Relaxed structures: HfNb2N3

In HfNb2N3, every Hf atom was replaced by Ti, Zr or Mo. Each began in the structure of HfNb2N3, and the atoms and the lattice relaxed within its symmetry.

HfNb2N3 (P-3m1), unstable to distortion according to a learned potential, relaxed in AM05 (VASP):
{"group": "P-3m1", "cell": {"a": 3.116, "c": 7.64}, "sites": [["Hf", "1b", 0, 0, 0.5], ["N", "1a", 0, 0, 0], ["N", "2d", "1/3", "2/3", 0.6675], ["Nb", "2d", "1/3", "2/3", 0.1641]]}

TiNb2N3 (P-3m1), unstable to distortion according to a learned potential, relaxed in r2SCAN (VASP):
{"group": "P-3m1", "cell": {"a": 3.054, "c": 7.672}, "sites": [["N", "1a", 0, 0, 0], ["N", "2d", "1/3", "2/3", 0.6542], ["Nb", "2d", "1/3", "2/3", 0.1735], ["Ti", "1b", 0, 0, 0.5]]}

TiNb2N3 (P-3m1), unstable to distortion according to a learned potential, relaxed in AM05 (VASP):
{"group": "P-3m1", "cell": {"a": 3.034, "c": 7.567}, "sites": [["N", "1a", 0, 0, 0], ["N", "2d", "1/3", "2/3", 0.6553], ["Nb", "2d", "1/3", "2/3", 0.1728], ["Ti", "1b", 0, 0, 0.5]]}

MoNb2N3 (P-3m1), unstable to distortion according to a learned potential, relaxed in r2SCAN (VASP):
{"group": "P-3m1", "cell": {"a": 3.108, "c": 7.564}, "sites": [["Mo", "1b", 0, 0, 0.5], ["N", "1a", 0, 0, 0], ["N", "2d", "1/3", "2/3", 0.6684], ["Nb", "2d", "1/3", "2/3", 0.1599]]}

MoNb2N3 (P-3m1), unstable to distortion according to a learned potential, relaxed in PBEsol (GPAW):
{"group": "P-3m1", "cell": {"a": 3.081, "c": 7.48}, "sites": [["Mo", "1b", 0, 0, 0.5], ["N", "1a", 0, 0, 0], ["N", "2d", "1/3", "2/3", 0.6661], ["Nb", "2d", "1/3", "2/3", 0.1624]]}

TiNb2N3 (P-3m1), held on the lattice of HfNb2N3, relaxed in r2SCAN (VASP):
{"group": "P-3m1", "cell": {"a": 3.139, "c": 7.726}, "sites": [["N", "1a", 0, 0, 0], ["N", "2d", "1/3", "2/3", 0.657], ["Nb", "2d", "1/3", "2/3", 0.1716], ["Ti", "1b", 0, 0, 0.5]]}
